Orthorhombic GaAl5Sb5As from first principles

GaAl5Sb5As was built from GaAl5As6 (Pmm2; itself made from AlAs by substitution) by replacing 83.3% of the As by Sb in an ordered pattern.

How was it computed?
Structure relaxed by r2SCAN in the program VASP. Also run on that structure: the hybrid HSE06@PBE (GPAW). Relaxed separately: PBE (VASP).

Computing times, on virtual CPUs of a shared server
Method | k-points | One run
r2SCAN (VASP) | 7×2×5 | not given
r2SCAN (GPAW) | 7×2×5 | 6.8 min on 8 CPUs
PBE (VASP) | 7×2×5 | not given
LAK (VASP) | 7×2×5 | not given
HSE06@PBE (GPAW) | 4×1×3 | 86 s on 4 CPUs
One run is the wall time to compute the 12-atom cell from scratch, at fixed geometry with those k-points, plus any analysis of its bands, orbitals and charges, which differs between methods.

What does the calculation predict?
Property | Method and value
Band gap (eV) | r2SCAN gives 1.03, HSE06@PBE gives 1.30, PBE gives 0.63
Formation energy (eV/atom) | r2SCAN gives −0.297, PBE gives −0.204
Volume per atom (Å³) | r2SCAN gives 28.25, PBE gives 29.01
Harmonic-mean electron mass (m_e) | r2SCAN gives 0.173, PBE gives 0.077
Harmonic-mean hole mass (m_e) | r2SCAN gives 0.26, PBE gives 0.26

In r2SCAN the gap is nearly direct; the valence edge is mainly Sb p.

What is known of its stability?
At 0 K, the machine-learned potential PET-MAD-S 1.6 finds no imaginary vibration in a supercell of 48 atoms. Its r2SCAN energy of mixing from GaAl5As6 and GaAl5Sb6 in the Pmm2 structure is +12 meV/atom.

Where are the atoms?
{"space_group": "Pmm2 (No. 25)", "abc_angstrom": [4.308, 12.941, 6.08], "angles": [90, 90, 90], "sites": [["Al", "2g", 0, 0.1687, 0.0054], ["Al", "2h", 0.5, 0.3451, 0.5069], ["Al", "1b", 0, 0.5, 0.9713], ["Ga", "1c", 0.5, 0, 0.5055], ["Sb", "2h", 0.5, 0.171, 0.7493], ["Sb", "1a", 0, 0, 0.2539], ["Sb", "2g", 0, 0.34, 0.2482], ["As", "1d", 0.5, 0.5, 0.7493]]}

Ga has 4 Sb at 2.64 to 2.66 Å.